Crystal record: In3Ga4AlAs8 (Pm)

This crystal was derived from In3Ga4AlP8 (Pm; itself made from InP by substitution) by replacing P by As.

Structure relaxed by PBE in a DFT program. Relaxed separately: the machine-learned potential PET-OMat-S.

Computing times, on virtual CPUs of a shared Intel Xeon (Granite Rapids) server
Method | k-points | One run
PBE | 4×7×2 | 3.8 min on 2 CPUs
PET-OMat-S | n/a | under 1 s on 1 CPU
One run is the wall time to compute the 16-atom cell from scratch, at fixed geometry with those k-points, plus any analysis of its bands, orbitals and charges, which differs between methods.

The crystal is monoclinic (Pm). Its primitive cell in fractional coordinates:
a, b, c = 7.251, 4.172, 13.851 Å; α, β, γ = 90°, 99.92°, 90°
Al 0.756 0 0.2519
As 0.5804 0.5 0.1952
As 0.8277 0 0.4356
As 0.0596 0.5 0.6861
As 0.2954 0 0.9313
As 0.0435 0 0.1772
As 0.2994 0.5 0.4413
As 0.5664 0 0.6992
As 0.8245 0.5 0.9336
Ga 0.9962 0 0.995
Ga 0.7539 0.5 0.752
Ga 0.9992 0.5 0.5022
Ga 0.2444 0 0.748
In 0.2454 0.5 0.2478
In 0.5062 0 0.5044
In 0.5018 0.5 0.9993

Al has 4 As at 2.48 to 2.51 Å; In has 4 As at 2.63 to 2.68 Å; Ga has 4 As at 2.47 to 2.55 Å.

Method | Formation energy (eV/atom) | Volume per atom (Å³) | Bulk modulus (GPa)
PBE | −0.310 | 25.80 | n/a
PET-OMat-S | −0.298 | 25.87 | 55

It has no band gap in PBE. The tight-binding model GFN1-xTB has no result, as it failed a test of convergence.

At 0 K, PET-OMat-S finds no imaginary vibration in a supercell of 32 atoms.